Relaxed structures: Zr3N

Biaxial strain was applied to Zr3N in the (0001) plane. Positive strain is tensile. The atoms and the rest of the lattice relaxed, so that the only stress is the imposed one.

Zr3N (R-3c), -0.75% biaxial strain in the (0001) plane, relaxed in PBEsol:
{"group": "R-3c", "cell": {"a": 5.569, "c": 15.647}, "sites": [["N", "6b", 0, 0, 0], ["Zr", "18e", 0, 0.3465, 0.75]]}

Zr3N (R-3c), -1.5% biaxial strain in the (0001) plane, relaxed in PBEsol:
{"group": "R-3c", "cell": {"a": 5.527, "c": 15.748}, "sites": [["N", "6b", 0, 0, 0], ["Zr", "18e", 0, 0.3456, 0.25]]}

Zr3N (R-3c), -2.25% biaxial strain in the (0001) plane, relaxed in PBEsol:
{"group": "R-3c", "cell": {"a": 5.485, "c": 15.854}, "sites": [["N", "6b", 0, 0, 0], ["Zr", "18e", 0, 0.3447, 0.75]]}

Zr3N (R-3c), -2.25% biaxial strain in the (0001) plane, other dimensions held, relaxed in PBEsol:
{"group": "R-3c", "cell": {"a": 5.485, "c": 15.549}, "sites": [["N", "6b", 0, 0, 0], ["Zr", "18e", 0, 0.3435, 0.75]]}
